Crystal record: Ga4Al2N4SbP (Cm)

Ga4Al2N4SbP was modelled from Ga2AlN2P (Cm; itself made from GaN by substitution) by replacing 50% of the P by Sb in an ordered pattern.

Method
We optimised the atoms and lattice with plane-wave PBE in VASP, keeping the symmetry. For comparison we relaxed it with the machine-learned potential MACE-MPA-0.

Computing times, on virtual CPUs of a shared server
Method | k-points | One run
PBE (VASP) | 9×9×4 | not given
r2SCAN (GPAW) | 9×9×4 | 21 min on 8 CPUs
MACE-MPA-0 | n/a | under 1 s on 1 CPU
One run is the wall time to compute the 12-atom cell from scratch, at fixed geometry with those k-points, plus any analysis of its bands, orbitals and charges, which differs between methods.

An atom moved by 1.3 Å as the cell relaxed, so its bonds may not be those that it was built with. The density of states is a broadened average over interpolated bands, and can be 20% or more from the value at the Fermi level itself. The orbitals' densities at the program's own Fermi level add up to more than the PBE density of states. Two such values in three are over 10% too low, and some by half. The formation energy's elemental references include orthorhombic P.

Properties
Property | Method and value
Formation energy (eV/atom) | PBE gives −0.323, MACE-MPA-0 gives −0.395
Volume per atom (Å³) | PBE gives 16.63, MACE-MPA-0 gives 16.37
Bulk modulus (GPa) | MACE-MPA-0 gives 62
Density of states within 0.4 eV of E_F (states/eV per atom) | PBE gives 0.12

It has no band gap in PBE.

Stability
At 0 K, MACE-MPA-0 finds no imaginary vibration in a supercell of 48 atoms.

Structure
Monoclinic, Cm (No. 8), with a = 14.225 Å, b = 3.373 Å, c = 8.426 Å, β = 99.1°
N 2a (0.2210, 0, 0.368), 2a (0.9901, 0, 0.826), 2a (0.6558, 0, 0.690), 2a (0.6173, 0, 0.062)
Al 2a (0.4918, 0, 0.916), 2a (0.1260, 0, 0.170)
Sb 2a (0.9896, 0, 0.368)
P 2a (0.3302, 0, 0.001)
Ga 2a (0.3414, 0, 0.280), 2a (0.6904, 0, 0.476), 2a (0.0737, 0, 0.676), 2a (0.7228, 0, 0.918)